Crystal record: In4Al2As3Bi3 (P3m1)

This crystal was modelled from In4Al2As3Sb3 (P3m1; itself made from InAs by substitution) by replacing Sb by Bi.

Method
Structure relaxed by r2SCAN in our DFT code. Relaxed separately: PBEsol (our DFT code) and the machine-learned potential PET-OMat-S.

Computing times, on virtual CPUs of a shared AMD EPYC server
Method | k-points | One run
r2SCAN (our DFT code) | 7×7×1 | 56 s on 1 CPU
PBEsol (our DFT code) | 7×7×1 | 38 s on 1 CPU
HLE17 (VASP) | 7×7×1 | not given
rSCAN (GPAW) | 7×7×1 | not given
HISS+SOC (our DFT code) | 4×4×1 | 4 min on 6 CPUs
PET-OMat-S | n/a | under 1 s on 1 CPU
One run is the wall time to compute the 12-atom cell from scratch, at fixed geometry with those k-points, plus any analysis of its bands, orbitals and charges, which differs between methods.

A machine-learned potential finds that this structure, once disturbed, distorts and gains at least 16 meV per atom.

Structure
The crystal is trigonal (P3m1). Its primitive cell in extended XYZ format, in Å:
12
Lattice="4.416 0 0 -2.208 3.8244 0 0 0 22.1487" pbc="T T T"
Al 0 2.55 21.95
Al 0 2.55 7.072
As 2.208 1.275 6.444
As 2.208 1.275 21.314
As 0 2.55 17.798
In 2.208 1.275 3.781
In 2.208 1.275 11.048
In 2.208 1.275 18.635
In 0 2.55 15.159
Bi 0 2.55 2.557
Bi 2.208 1.275 13.934
Bi 0 2.55 9.834

Properties
Property | r2SCAN | PBEsol | PET-OMat-S
Formation energy (eV/atom) | −0.153 | −0.006 | −0.039
Volume per atom (Å³) | 31.17 | 30.79 | 32.42
Bulk modulus (GPa) | n/a | 45 | 38
Shear modulus (GPa) | n/a | 17 | 14
Debye temperature from elasticity (K) | n/a | 175 | 164
Highest TO phonon at Γ (cm⁻¹) | n/a | 274 | 258

It has no band gap in r2SCAN.

Stability
At 0 K, PBEsol finds no imaginary vibration at the zone centre, though PET-OMat-S finds a vibration that is very soft or unstable.